Relaxed structures: HfSiO4

In HfSiO4, a fraction x of the Si atoms was replaced by Sn. Every composition used one cell of 12 atoms with 2 of these sites, and the atoms and the lattice relaxed.

Hf2SnSiO8 (I-4m2), relaxed in PBE (VASP):
{"group": "I-4m2", "cell": {"a": 6.747, "c": 6.417}, "sites": [["Hf", "2a", 0, 0, 0], ["Hf", "2c", 0, 0.5, 0.25], ["O", "8i", 0, 0.1816, 0.3256], ["O", "8i", 0, 0.305, 0.9704], ["Si", "2b", 0, 0, 0.5], ["Sn", "2d", 0, 0.5, 0.75]]}

HfSnO4 (I41/amd), relaxed in PBE (VASP):
{"group": "I4_1/amd", "origin": 2, "cell": {"a": 6.804, "c": 6.868}, "sites": [["Hf", "4b", 0, 0.25, 0.375], ["O", "16h", 0, 0.0583, 0.6625], ["Sn", "4a", 0, 0.25, 0.875]]}
